Relaxed structures: CuAsS

Biaxial strain was applied to CuAsS in the (001) plane. Positive strain is tensile. The atoms and the rest of the lattice relaxed, so that the only stress is the imposed one.

CuAsS (Pnma), -1% biaxial strain in the (001) plane, relaxed in r2SCAN (VASP):
{"group": "Pnma", "cell": {"a": 11.226, "b": 3.732, "c": 5.472}, "sites": [["As", "4c", 0.014, 0.75, 0.6505], ["Cu", "4c", 0.1738, 0.75, 0.9332], ["S", "4c", 0.1684, 0.25, 0.174]]}

CuAsS (Pnma), -1% biaxial strain in the (001) plane, relaxed in LDA (GPAW):
{"group": "Pnma", "cell": {"a": 11.061, "b": 3.687, "c": 5.375}, "sites": [["As", "4c", 0.0156, 0.75, 0.6516], ["Cu", "4c", 0.1754, 0.75, 0.9355], ["S", "4c", 0.1701, 0.25, 0.17]]}

CuAsS (Pnma), -1% biaxial strain in the (001) plane, relaxed in PBE (CP2K):
{"group": "Pnma", "cell": {"a": 11.347, "b": 3.801, "c": 5.542}, "sites": [["As", "4c", 0.0154, 0.75, 0.6501], ["Cu", "4c", 0.177, 0.75, 0.937], ["S", "4c", 0.1686, 0.25, 0.1707]]}

CuAsS (Pnma), +1% biaxial strain in the (001) plane, relaxed in r2SCAN (VASP):
{"group": "Pnma", "cell": {"a": 11.453, "b": 3.807, "c": 5.348}, "sites": [["As", "4c", 0.013, 0.75, 0.6522], ["Cu", "4c", 0.1746, 0.75, 0.9336], ["S", "4c", 0.1677, 0.25, 0.1728]]}

CuAsS (Pnma), +1% biaxial strain in the (001) plane, relaxed in LDA (GPAW):
{"group": "Pnma", "cell": {"a": 11.284, "b": 3.761, "c": 5.245}, "sites": [["As", "4c", 0.0143, 0.75, 0.6534], ["Cu", "4c", 0.1757, 0.75, 0.9355], ["S", "4c", 0.1697, 0.25, 0.1684]]}

CuAsS (Pnma), +1% biaxial strain in the (001) plane, relaxed in PBE (CP2K):
{"group": "Pnma", "cell": {"a": 11.576, "b": 3.877, "c": 5.414}, "sites": [["As", "4c", 0.014, 0.75, 0.6518], ["Cu", "4c", 0.1773, 0.75, 0.9372], ["S", "4c", 0.1682, 0.25, 0.1689]]}

CuAsS (Pnma), +2% biaxial strain in the (001) plane, relaxed in r2SCAN (VASP):
{"group": "Pnma", "cell": {"a": 11.566, "b": 3.845, "c": 5.286}, "sites": [["As", "4c", 0.0124, 0.75, 0.653], ["Cu", "4c", 0.1747, 0.75, 0.9342], ["S", "4c", 0.1675, 0.25, 0.1722]]}

CuAsS (Pnma), +2% biaxial strain in the (001) plane, relaxed in LDA (GPAW):
{"group": "Pnma", "cell": {"a": 11.396, "b": 3.799, "c": 5.18}, "sites": [["As", "4c", 0.0137, 0.75, 0.6542], ["Cu", "4c", 0.1759, 0.75, 0.9357], ["S", "4c", 0.1694, 0.25, 0.1677]]}

CuAsS (Pnma), +2% biaxial strain in the (001) plane, relaxed in PBE (CP2K):
{"group": "Pnma", "cell": {"a": 11.691, "b": 3.916, "c": 5.351}, "sites": [["As", "4c", 0.0133, 0.75, 0.6526], ["Cu", "4c", 0.1773, 0.75, 0.9375], ["S", "4c", 0.168, 0.25, 0.1683]]}

CuAsS (Pnma), +2% biaxial strain in the (001) plane, other dimensions held, relaxed in r2SCAN (VASP):
{"group": "Pnma", "cell": {"a": 11.566, "b": 3.845, "c": 5.41}, "sites": [["As", "4c", 0.0123, 0.75, 0.652], ["Cu", "4c", 0.1747, 0.75, 0.9337], ["S", "4c", 0.1674, 0.25, 0.1729]]}

CuAsS (Pnma), +2% biaxial strain in the (001) plane, other dimensions held, relaxed in LDA (GPAW):
{"group": "Pnma", "cell": {"a": 11.396, "b": 3.799, "c": 5.31}, "sites": [["As", "4c", 0.0133, 0.75, 0.6534], ["Cu", "4c", 0.1756, 0.75, 0.9343], ["S", "4c", 0.1697, 0.25, 0.1676]]}

CuAsS (Pnma), +2% biaxial strain in the (001) plane, other dimensions held, relaxed in PBE (CP2K):
{"group": "Pnma", "cell": {"a": 11.691, "b": 3.916, "c": 5.478}, "sites": [["As", "4c", 0.0129, 0.75, 0.6517], ["Cu", "4c", 0.1772, 0.75, 0.9366], ["S", "4c", 0.1683, 0.25, 0.1687]]}
